Relaxed structures: SrAl2HfO6

In SrAl2HfO6, every Sr atom was replaced by Ca, Ba or Pb. Each began in the structure of SrAl2HfO6, and the atoms and the lattice relaxed within its symmetry.

BaAl2HfO6 (Imm2), held on the lattice of SrAl2HfO6, relaxed in PBE (VASP):
{"group": "Imm2", "cell": {"a": 5.377, "b": 7.509, "c": 5.25}, "sites": [["Al", "4d", 0, 0.2427, 0.4996], ["Ba", "2a", 0, 0, 0.9981], ["Hf", "2b", 0, 0.5, 0.0369], ["O", "2a", 0, 0, 0.4573], ["O", "2b", 0, 0.5, 0.6434], ["O", "8e", 0.2198, 0.3017, 0.2163]]}
